Relaxed structures: RuAl2

One point defect at a time was put into RuAl2: Al vacancy; Ru vacancy; Li interstitial. The perfect cell has 24 atoms. Its lattice was held, and the atoms relaxed.

A neutral Al vacancy in RuAl2 (Fddd), 24-atom cell, relaxed in r2SCAN (VASP):
23
Lattice="4.7046 -4.3913 -3.9889 4.7046 -4.3913 3.9889 -4.7046 -4.3913 -3.9889" pbc="T T T"
Ru 1.176 -6.587 -5.929
Al 2.346 -8.769 -5.358
Al -1.202 -6.644 -4.687
Al 3.555 -6.53 -4.687
Ru 4.68 -8.734 -4.006
Ru -2.328 -4.439 -4.006
Ru 2.365 -4.382 -3.945
Al 3.709 -10.977 -3.505
Al 1.176 -6.587 -3.267
Al 2.396 -8.834 -2.629
Al 4.681 -4.385 -2.55
Al -0.044 -4.34 -2.629
Ru -1.249 -6.576 -2.047
Ru 3.601 -6.598 -2.047
Ru 1.176 -2.196 -1.98
Al 4.711 -8.796 -1.37
Al 0.123 -8.596 -1.303
Al 2.229 -4.578 -1.303
Al 5.881 -6.587 -0.57
Ru 4.692 -4.4 0.044
Al 3.348 -6.588 0.484
Al 1.176 -2.196 0.638
Al 2.376 -4.398 1.438

A neutral Ru vacancy in RuAl2 (Fddd), 24-atom cell, relaxed in r2SCAN (VASP):
{"group": "I222", "cell": {"a": 7.978, "b": 8.783, "c": 9.409}, "sites": [["Al", "4e", 0.1764, 0.5, 0.5], ["Al", "4f", 0.1685, 0.5, 0], ["Al", "8k", 0.0739, 0.2452, 0.1234], ["Al", "8k", 0.0816, 0.2526, 0.6244], ["Al", "8k", 0.1732, 0.0045, 0.7445], ["Ru", "2c", 0, 0, 0.5], ["Ru", "4j", 0, 0.5, 0.2486], ["Ru", "8k", 0.2486, 0.2492, 0.3746]]}

A neutral Ru vacancy in RuAl2 (Fddd), 24-atom cell, relaxed in PBEsol (VASP):
{"group": "I222", "cell": {"a": 7.976, "b": 8.772, "c": 9.404}, "sites": [["Al", "4e", 0.1773, 0.5, 0.5], ["Al", "4f", 0.1686, 0.5, 0], ["Al", "8k", 0.0738, 0.2446, 0.1233], ["Al", "8k", 0.0812, 0.2528, 0.6243], ["Al", "8k", 0.1733, 0.0046, 0.7444], ["Ru", "2c", 0, 0, 0.5], ["Ru", "4j", 0, 0.5, 0.2484], ["Ru", "8k", 0.2484, 0.249, 0.3745]]}

A neutral Li interstitial in RuAl2 (Fddd), 24-atom cell, relaxed in r2SCAN (VASP):
25
Lattice="4.7046 -4.3913 -3.9889 4.7046 -4.3913 3.9889 -4.7046 -4.3913 -3.9889" pbc="T T T"
Li 1.176 -9.811 -5.983
Ru 1.176 -6.625 -5.983
Al 2.56 -8.61 -5.166
Al -1.129 -6.608 -4.652
Al 3.597 -6.471 -4.562
Ru -2.362 -4.42 -3.976
Ru 2.328 -4.412 -3.986
Al 3.46 -10.863 -3.416
Al 1.187 -6.619 -3.363
Al 4.497 -4.219 -2.812
Al 0.006 -4.431 -2.667
Al 2.345 -8.756 -2.538
Ru -1.214 -6.574 -2.009
Ru 3.566 -6.574 -1.98
Ru 1.176 -2.214 -1.994
Al 0.008 -8.756 -1.451
Al 4.694 -8.816 -1.397
Al 2.346 -4.431 -1.322
Al 1.165 -6.619 -0.626
Al 5.809 -6.755 -0.441
Ru 0.024 -4.412 -0.003
Ru 4.714 -4.42 -0.013
Al 1.248 -2.364 0.441
Al 3.482 -6.608 0.663
Al 2.363 -4.425 1.397

A neutral Li interstitial in RuAl2 (Fddd), 24-atom cell, relaxed in PBEsol (VASP):
25
Lattice="4.702 -4.3858 -3.9881 4.702 -4.3858 3.9881 -4.702 -4.3858 -3.9881" pbc="T T T"
Li 1.175 -9.807 -5.982
Ru 1.175 -6.614 -5.982
Al 2.553 -8.604 -5.171
Al -1.129 -6.599 -4.648
Al 3.593 -6.468 -4.561
Ru -2.362 -4.413 -3.973
Ru 2.328 -4.407 -3.984
Al 3.46 -10.854 -3.415
Al 1.186 -6.609 -3.363
Al 4.5 -4.218 -2.806
Al 0.006 -4.423 -2.663
Al 2.344 -8.746 -2.538
Ru -1.212 -6.565 -2.009
Ru 3.563 -6.565 -1.979
Ru 1.175 -2.209 -1.994
Al 4.692 -8.803 -1.398
Al 0.007 -8.746 -1.45
Al 2.345 -4.423 -1.325
Al 1.165 -6.609 -0.625
Al 5.808 -6.743 -0.44
Ru 0.023 -4.407 -0.004
Ru 4.713 -4.413 -0.016
Al 1.245 -2.358 0.44
Al 3.48 -6.599 0.66
Al 2.361 -4.417 1.398
